Relaxed structures: Ga3P2As

Shear strain was applied to Ga3P2As between [11-20] and [0001]. The strain is the decrease of the right angle between them, in hundredths of a radian. Indices refer to the conventional cell of the ordered crystal (P3m1). On the cubic axes of the simpler crystal in which P and As aren't told apart, [0001] is of the type <111> and [11-20] is of the type <110>. Only the atoms relaxed in the strained cells.

Ga3P2As (P3m1), +1.5% shear strain between [11-20] and [0001], relaxed in PBEsol (VASP):
6
Lattice="1.9478 0.0146 3.3737 1.9478 0.0146 -3.3737 0.0716 9.5456 0" pbc="T T T"
As 1.972 3.997 -1.125
Ga 2.002 6.443 -1.125
Ga 0.002 0.001 0
P 0.054 7.188 0
P 1.95 0.778 1.125
Ga 1.973 3.129 1.125

Ga3P2As (P3m1), +3% shear strain between [11-20] and [0001], relaxed in PBEsol (VASP):
6
Lattice="1.9478 0.0292 3.3737 1.9478 0.0292 -3.3737 0.1432 9.5456 0" pbc="T T T"
P 2.055 7.217 -3.374
As 1.996 4.012 -1.125
Ga 2.056 6.458 -1.125
Ga 0.004 0.001 0
P 1.951 0.793 1.125
Ga 1.998 3.144 1.124

Ga3P2As (P3m1), +4.5% shear strain between [11-20] and [0001], relaxed in PBEsol (VASP):
6
Lattice="1.9478 0.0438 3.3737 1.9478 0.0438 -3.3737 0.2148 9.5456 0" pbc="T T T"
As 2.02 4.027 -1.125
Ga 2.111 6.472 -1.124
Ga 0.007 0 0
P 4.057 7.276 0.001
P 1.953 0.807 1.125
Ga 2.023 3.158 1.124
